Relaxed structures: HfZrSe4

In a sheet of HfZrSe4, a fraction x of the Se atoms was replaced by S. Every composition used one cell of 12 atoms with 8 of these sites, and the atoms and the in-plane lattice relaxed.

A sheet of Hf2Zr2Se5S3, relaxed in PBEsol (VASP):
12
Lattice="6.3748 3.6834 0 -6.3748 3.6834 0 0 0 16.0933" pbc="T T F"
Se -1.038 1.838 6.459
Se 2.113 3.683 6.461
Se -1.038 5.529 6.459
S -4.278 3.683 6.665
Zr -3.183 1.85 8.072
Hf -6.373 3.683 8.059
Hf -0.022 3.683 8.064
Zr -3.183 5.516 8.072
S -2.096 3.683 9.466
S 4.264 3.683 9.461
Se 1.043 1.85 9.661
Se 1.043 5.517 9.661

A sheet of Hf2Zr2Se3S5, relaxed in PBEsol (VASP):
12
Lattice="6.3246 3.6555 0 -6.3246 3.6555 0 0 0 16.0518" pbc="T T F"
Se -1.04 1.828 6.417
Se -1.038 5.483 6.427
S -4.233 3.649 6.622
S 2.091 3.662 6.622
Hf 0.008 0.014 8.046
Hf 0.008 3.641 8.046
Zr 3.159 5.483 8.036
Zr 3.157 1.828 8.054
S 1.024 1.828 9.461
S -2.082 3.658 9.46
S 4.243 3.653 9.46
Se 1.03 5.483 9.659

A sheet of HfZrSeS3, relaxed in PBEsol (VASP):
12
Lattice="6.3022 3.6399 0 -6.3022 3.6399 0 0 0 16.0311" pbc="T T F"
Se -1.034 5.46 6.385
S -1.026 1.82 6.592
S -4.222 3.644 6.586
S 2.08 3.636 6.586
Hf 0 0 8.016
Zr -3.151 1.82 8.016
Zr 3.151 1.82 8.016
Hf 0 3.64 8.016
S -2.08 3.644 9.445
S 4.222 3.636 9.445
S 1.026 5.46 9.439
Se 1.034 1.82 9.646
